Relaxed structures: ZnSb2O4

One point defect at a time was put into ZnSb2O4: O vacancy (next to 2 Sb and 1 Zn); Li interstitial. The perfect cell has 28 atoms. Its lattice was held, and the atoms relaxed.

A neutral O vacancy (next to 2 Sb and 1 Zn) in ZnSb2O4 (P42/mbc), 28-atom cell, relaxed in PBE:
27
Lattice="0 0 6.0785 8.6916 0 0 0 8.6916 0" pbc="T T T"
O 5.519 0.803 0.005
Sb 1.462 1.587 0.004
Sb 5.733 2.755 0.022
O 7.528 5.184 0.036
O 3.132 7.919 0
O 2.851 1.704 1.468
O 7.095 2.75 1.52
Zn 0.034 4.38 1.52
O 1.57 5.915 1.52
Zn 4.324 8.67 1.52
O 6.05 7.196 1.572
O 5.149 1.173 3.034
Sb 7.101 1.387 3.018
O 0.838 3.183 3.004
Sb 5.933 5.808 3.035
O 3.573 7.477 3.039
Sb 2.797 2.965 3.05
O 7.9 5.499 3.122
Sb 1.613 7.121 3.187
O 2.765 1.592 4.535
O 7.069 2.723 4.559
Zn 8.544 4.198 4.559
O 5.938 7.111 4.583
Zn 4.344 8.69 4.559
Sb 2.775 5.959 5.93
O 1.153 3.554 5.996
Sb 7.31 7.143 6.067

A neutral Li interstitial in ZnSb2O4 (P42/mbc), 28-atom cell, spin-polarized, relaxed in PBE:
29
Lattice="0 0 6.0785 8.6916 0 0 0 8.6916 0" pbc="T T T"
O 1.503 5.959 1.382
Zn 3.974 0.213 1.531
O 2.516 1.607 1.462
O 6.973 2.731 1.452
Zn 8.534 4.275 1.481
O 6.449 7.405 1.458
O 5.021 1.244 2.993
Sb 6.996 1.344 2.972
Sb 2.611 3.007 2.965
O 0.666 3.133 2.977
O 7.953 5.512 3.013
Sb 6.103 6.191 3.026
Sb 1.358 7.222 3.041
O 3.32 7.68 2.982
Zn 3.975 0.228 4.443
O 1.739 5.711 4.408
O 2.552 1.67 4.514
Zn 8.574 4.256 4.506
O 7.038 2.659 4.559
O 6.491 7.458 4.559
O 5.137 0.939 6.04
Sb 1.167 1.577 6.021
Sb 5.646 2.84 6.011
O 1.036 3.51 6.049
O 7.566 5.212 6.017
Sb 2.917 5.675 6.045
Sb 8.018 7.124 6.026
O 3.495 7.584 6.002
Li 5.389 7.716 6.036
